Tetragonal La2MnCoGa2 from first principles

The starting structure is that of La3YMn4Si4 (P4mm), with the Mn on one of its sites replaced by Co, Si replaced by Ga, and Y replaced by La.

VASP relaxed the atoms and the lattice in PBE, with PBE PAW potentials (Mn_pv, Co, Ga_d, La), a 520 eV cutoff, Gaussian smearing of 0.1 eV and 6×6×2 k-points along the computed cell's own vectors. The spins are collinear and spin–orbit coupling is left out, so no moment has an orbital part. An atom's moment is the part within a sphere round it, so the atoms' moments needn't add up to the cell's. In a test, such moments on V to Ni lay typically 0.2 to 0.4 μB from measured ordered moments. In a test, a search of spin orders like the one below ended with antiparallel spins for three in four known antiferromagnets, and with parallel ones for seven in eight ferromagnets.

Computing times, on virtual CPUs of a shared Intel Xeon server
Method | k-points | Work | Runs | Total CPU time
PBE (VASP) | 6×6×2 | 1 cell of 12 atoms, relaxed | 11 | 7.2 h
A total includes any relaxation, mostly from another method's geometry, and further runs for band edges, spin states, other properties or references, whose cells and meshes can differ.

The PBE formation energy is against the pure elements, each relaxed by the same method, and has no fitted corrections. In a test on known compounds, such values lay typically 0.05 eV per atom from measured enthalpies, and over 0.18 in one case of ten. It doesn't show whether the crystal is stable against other compounds.

The crystal is tetragonal (P4/nmm). Its 12-atom cell in JSON:
{"lattice_angstrom": [[4.2664, 0.0, 0.0], [0.0, 4.2664, 0.0], [0.0, 0.0, 14.558]], "species": ["Mn", "Mn", "Co", "Co", "Ga", "Ga", "Ga", "Ga", "La", "La", "La", "La"], "fractional": [[0.5, 0.0, 0.5], [0.0, 0.5, 0.5], [0.5, 0.0, 0.0], [0.0, 0.5, 0.0], [0.5, 0.5, 0.3969], [0.5, 0.5, 0.914], [0.0, 0.0, 0.086], [0.0, 0.0, 0.6031], [0.5, 0.5, 0.1463], [0.5, 0.5, 0.6668], [0.0, 0.0, 0.3332], [0.0, 0.0, 0.8537]]}

Spin moments in μB, in the same order of atoms:
PBE: 3.31 −3.31 −0.20 0.20 0.00 0.00 0.00 0.00 0.00 0.00 0.00 0.00

Property | Method and value
Net spin moment of the 12-atom cell | PBE gives 0.00 μB
Formation energy | PBE gives −0.351 eV/atom
Volume | PBE gives 22.08 Å³ per atom

In PBE the state given has antiparallel spins that cancel, and no gap or one of under 0.1 eV. Its spins started with sizes of 4 μB on Mn and 2.5 μB on Co. The crystal was first relaxed from a start with parallel spins, and two other patterns of signs were then tried at that geometry. The lower lay 25 meV per atom of Co or Mn below the first state, so it was relaxed in its turn and is the one given. The first had parallel spins, with a net moment of 6.96 μB for this cell. An order that wasn't tried may lie lower. The relaxation kept the symmetry of the atoms and their starting spins. Any distortions of under 0.02 Å were then averaged out. The crystal started in the space group P4mm and ended in P4/nmm. That change may belong to this one state at 0 K, and need not be seen in a sample.